Monoclinic Ta3Nb3C2N4 from first principles

Ta3Nb3C2N4 was modelled from Ta3CN2 (Amm2; itself made from TaN by substitution) by replacing 50% of the Ta by Nb in an ordered pattern.

The geometry is from PBE (VASP, 520 eV cutoff) under symmetry constraints. Values from the machine-learned potential PET-OMat-S follow a separate relaxation.

Computing times, on virtual CPUs of a shared server
Method | k-points | One run
PBE (VASP) | 7×7×7 | 2.9 min on 6 CPUs
r2SCAN (VASP) | 7×7×7 | 3.2 min on 16 CPUs
PET-OMat-S | n/a | under 1 s on 1 CPU
One run is the wall time to compute the 12-atom cell from scratch, at fixed geometry with those k-points, plus any analysis of its bands, orbitals and charges, which differs between methods.

The density of states is a broadened average over interpolated bands, and can be 20% or more from the value at the Fermi level itself. The formation energy's elemental references include diamond-cubic C.

The crystal is monoclinic (Cm). Its primitive cell in POSCAR format:
Ta3Nb3C2N4
1.0
-0.0002 0 -5.223
-5.8674 0 -0.0002
2.9336 4.6146 -2.6114
C N Ta Nb
2 4 3 3
Direct
0.3918 0.0008 0
0.392 0.4993 0
0.0027 0.3045 0.6081
0.0025 0.8046 0.6101
0.6108 0.6964 0.3919
0.6125 0.1945 0.3899
0.9926 0.0005 0
0.6674 0.0838 0.6673
0.3347 0.4165 0.3327
0.9925 0.4995 0
0.6656 0.5845 0.6692
0.3348 0.9153 0.3308

At 0 K, PET-OMat-S finds no imaginary vibration in a supercell of 24 atoms.

Formation energy (eV/atom): PBE gives −0.891, PET-OMat-S gives −0.845
Volume per atom (Å³): PBE gives 11.78, PET-OMat-S gives 11.84
Bulk modulus (GPa): PET-OMat-S gives 284
Density of states within 0.4 eV of E_F (states/eV per atom): PBE gives 0.25

It has no band gap in PBE, and the states at the Fermi level are mainly Nb d and Ta d.